Relaxed structures: Ti6IrCo

Films of Ti6IrCo with (100) faces were cut to different thicknesses. Each has the bulk's composition, and bare surfaces. Indices refer to the conventional cell of the ordered crystal (I4/mmm). On the tetragonal axes of the simpler crystal in which Co and Ir aren't told apart, (100) is of the type {110}. The in-plane lattice was held at the bulk's, and all atoms relaxed.

The (100) surface of Ti6IrCo (I4/mmm), 4.3 Å film, spin-polarized, relaxed in r2SCAN:
16
Lattice="13.5633 0 0 0 4.287 0 0 0 15.1266" pbc="T T F"
Ti 1.498 0 6.474
Ti 5.303 0 6.529
Ti 8.261 0 6.529
Ti 12.066 0 6.474
Ir 0 2.144 6.624
Ti 3.407 2.144 6.733
Co 6.782 2.144 6.734
Ti 10.157 2.144 6.733
Co 0 0 8.393
Ti 3.375 0 8.393
Ti 10.188 0 8.393
Ir 6.782 0 8.503
Ti 1.479 2.144 8.597
Ti 12.084 2.144 8.597
Ti 5.284 2.144 8.653
Ti 8.279 2.144 8.653

The (100) surface of Ti6IrCo (I4/mmm), 4.3 Å film, spin-polarized, relaxed in PBEsol:
16
Lattice="13.2895 0 0 0 4.2532 0 0 0 15.1266" pbc="T T F"
Ti 1.475 0 6.437
Ti 11.814 0 6.437
Ti 5.189 0 6.562
Ti 8.101 0 6.562
Ir 0 2.127 6.566
Ti 3.348 2.127 6.741
Ti 9.942 2.127 6.741
Co 6.645 2.127 6.844
Co 0 0 8.283
Ti 3.297 0 8.386
Ti 9.993 0 8.386
Ir 6.645 0 8.561
Ti 1.456 2.127 8.564
Ti 11.833 2.127 8.564
Ti 5.169 2.127 8.69
Ti 8.12 2.127 8.69

The (100) surface of Ti6IrCo (I4/mmm), 6.4 Å film, spin-polarized, relaxed in r2SCAN (doubtful):
24
Lattice="13.5633 0 0 0 4.287 0 0 0 17.2532" pbc="T T F"
Ti 1.441 0 6.474
Ti 5.352 0 6.478
Ti 8.212 0 6.478
Ti 12.122 0 6.474
Ir 0 2.144 6.625
Ti 3.404 2.144 6.634
Ti 10.16 2.144 6.634
Co 6.782 2.144 6.68
Co 0 0 8.627
Ti 3.378 0 8.627
Ir 6.782 0 8.627
Ti 10.185 0 8.627
Ti 1.555 2.144 8.627
Ti 5.217 2.144 8.627
Ti 8.346 2.144 8.627
Ti 12.008 2.144 8.627
Ir 0 2.144 10.628
Ti 3.404 2.144 10.619
Co 6.782 2.144 10.574
Ti 10.16 2.144 10.619
Ti 1.441 0 10.779
Ti 5.352 0 10.775
Ti 8.212 0 10.775
Ti 12.122 0 10.779

The (100) surface of Ti6IrCo (I4/mmm), 6.4 Å film, spin-polarized, relaxed in PBEsol:
24
Lattice="13.2895 0 0 0 4.2532 0 0 0 17.2532" pbc="T T F"
Ti 1.434 0 6.521
Ti 5.233 0 6.48
Ti 8.056 0 6.48
Ti 11.855 0 6.521
Ir 0 2.127 6.647
Ti 3.336 2.127 6.659
Co 6.645 2.127 6.75
Ti 9.953 2.127 6.659
Co 0 0 8.627
Ti 3.344 0 8.627
Ir 6.645 0 8.627
Ti 9.946 0 8.627
Ti 1.561 2.127 8.627
Ti 5.101 2.127 8.627
Ti 8.189 2.127 8.627
Ti 11.729 2.127 8.627
Co 6.645 2.127 10.504
Ir 0 2.127 10.606
Ti 3.336 2.127 10.594
Ti 9.953 2.127 10.594
Ti 1.434 0 10.732
Ti 11.855 0 10.732
Ti 5.233 0 10.773
Ti 8.056 0 10.773

The (100) surface of Ti6IrCo (I4/mmm), 8.5 Å film, spin-polarized, relaxed in r2SCAN (doubtful):
32
Lattice="13.5633 0 0 0 4.287 0 0 0 19.3797" pbc="T T F"
Ti 1.439 0 6.472
Ti 5.354 0 6.484
Ti 8.209 0 6.484
Ti 12.125 0 6.472
Ir 0 2.144 6.644
Ti 3.407 2.144 6.579
Ti 10.156 2.144 6.579
Co 6.782 2.144 6.671
Ti 3.4 0 8.468
Ti 10.163 0 8.468
Co 0 0 8.608
Ir 6.782 0 8.628
Ti 1.597 2.144 8.613
Ti 5.185 2.144 8.611
Ti 8.379 2.144 8.611
Ti 11.967 2.144 8.613
Ti 1.597 0 10.769
Ti 5.185 0 10.767
Ti 8.378 0 10.767
Ti 11.966 0 10.769
Ir 0 2.144 10.751
Co 6.782 2.144 10.772
Ti 3.381 2.144 10.912
Ti 10.182 2.144 10.912
Co 0 0 12.709
Ir 6.782 0 12.735
Ti 3.375 0 12.801
Ti 10.189 0 12.801
Ti 1.428 2.144 12.895
Ti 5.343 2.144 12.908
Ti 8.22 2.144 12.908
Ti 12.136 2.144 12.895

The (100) surface of Ti6IrCo (I4/mmm), 8.5 Å film, spin-polarized, relaxed in PBEsol:
32
Lattice="13.2895 0 0 0 4.2532 0 0 0 19.3797" pbc="T T F"
Ti 1.414 0 6.478
Ti 5.271 0 6.493
Ti 8.019 0 6.493
Ti 11.875 0 6.478
Ir 0 2.127 6.646
Ti 3.352 2.127 6.625
Ti 9.938 2.127 6.625
Co 6.645 2.127 6.793
Ti 3.344 0 8.465
Ti 9.946 0 8.465
Co 0 0 8.55
Ti 1.588 2.127 8.605
Ti 5.076 2.127 8.645
Ti 8.213 2.127 8.645
Ti 11.702 2.127 8.605
Ir 6.645 0 8.671
Ti 1.568 0 10.735
Ti 11.721 0 10.735
Ir 0 2.127 10.709
Ti 5.057 0 10.775
Ti 8.233 0 10.775
Co 6.645 2.127 10.83
Ti 3.301 2.127 10.915
Ti 9.989 2.127 10.915
Co 0 0 12.586
Ir 6.645 0 12.734
Ti 3.293 0 12.755
Ti 9.996 0 12.755
Ti 1.374 2.127 12.887
Ti 5.23 2.127 12.902
Ti 8.059 2.127 12.902
Ti 11.916 2.127 12.887

The (100) surface of Ti6IrCo (I4/mmm), 10.6 Å film, spin-polarized, relaxed in r2SCAN (doubtful):
40
Lattice="13.5633 0 0 0 4.287 0 0 0 21.5063" pbc="T T F"
Ti 1.448 0 6.485
Ti 5.352 0 6.473
Ti 8.211 0 6.473
Ti 12.116 0 6.485
Ir 0 2.144 6.62
Ti 3.407 2.144 6.594
Ti 10.156 2.144 6.594
Co 6.782 2.144 6.654
Ti 3.393 0 8.509
Ti 10.17 0 8.509
Co 0 0 8.605
Ir 6.782 0 8.623
Ti 1.565 2.144 8.607
Ti 5.218 2.144 8.598
Ti 8.345 2.144 8.598
Ti 11.998 2.144 8.607
Ti 1.574 0 10.753
Ti 5.204 0 10.753
Ti 8.359 0 10.753
Ti 11.989 0 10.753
Ir 0 2.144 10.753
Ti 3.399 2.144 10.753
Co 6.782 2.144 10.753
Ti 10.165 2.144 10.753
Co 0 0 12.901
Ir 6.782 0 12.883
Ti 1.565 2.144 12.899
Ti 5.218 2.144 12.909
Ti 8.345 2.144 12.909
Ti 11.998 2.144 12.899
Ti 3.393 0 12.997
Ti 10.17 0 12.997
Ir 0 2.144 14.887
Ti 3.407 2.144 14.912
Co 6.782 2.144 14.852
Ti 10.156 2.144 14.912
Ti 1.448 0 15.021
Ti 5.352 0 15.033
Ti 8.211 0 15.033
Ti 12.116 0 15.021

The (100) surface of Ti6IrCo (I4/mmm), 10.6 Å film, spin-polarized, relaxed in PBEsol:
40
Lattice="13.2895 0 0 0 4.2532 0 0 0 21.5063" pbc="T T F"
Ti 1.422 0 6.518
Ti 5.256 0 6.503
Ti 8.034 0 6.503
Ti 11.867 0 6.518
Ir 0 2.127 6.623
Ti 3.338 2.127 6.649
Ti 9.951 2.127 6.649
Co 6.645 2.127 6.769
Ti 3.329 0 8.517
Ti 9.96 0 8.517
Co 0 0 8.551
Ti 1.537 2.127 8.622
Ti 5.105 2.127 8.637
Ti 8.185 2.127 8.637
Ti 11.752 2.127 8.622
Ir 6.645 0 8.664
Ti 1.549 0 10.753
Ti 5.062 0 10.753
Ti 8.228 0 10.753
Ti 11.741 0 10.753
Ir 0 2.127 10.753
Ti 3.304 2.127 10.753
Co 6.645 2.127 10.753
Ti 9.986 2.127 10.753
Ir 6.645 0 12.842
Ti 1.537 2.127 12.884
Ti 5.105 2.127 12.869
Ti 8.185 2.127 12.869
Ti 11.752 2.127 12.884
Co 0 0 12.955
Ti 3.329 0 12.989
Ti 9.96 0 12.989
Co 6.645 2.127 14.738
Ir 0 2.127 14.883
Ti 3.338 2.127 14.857
Ti 9.951 2.127 14.857
Ti 1.422 0 14.989
Ti 5.256 0 15.004
Ti 8.034 0 15.004
Ti 11.867 0 14.989
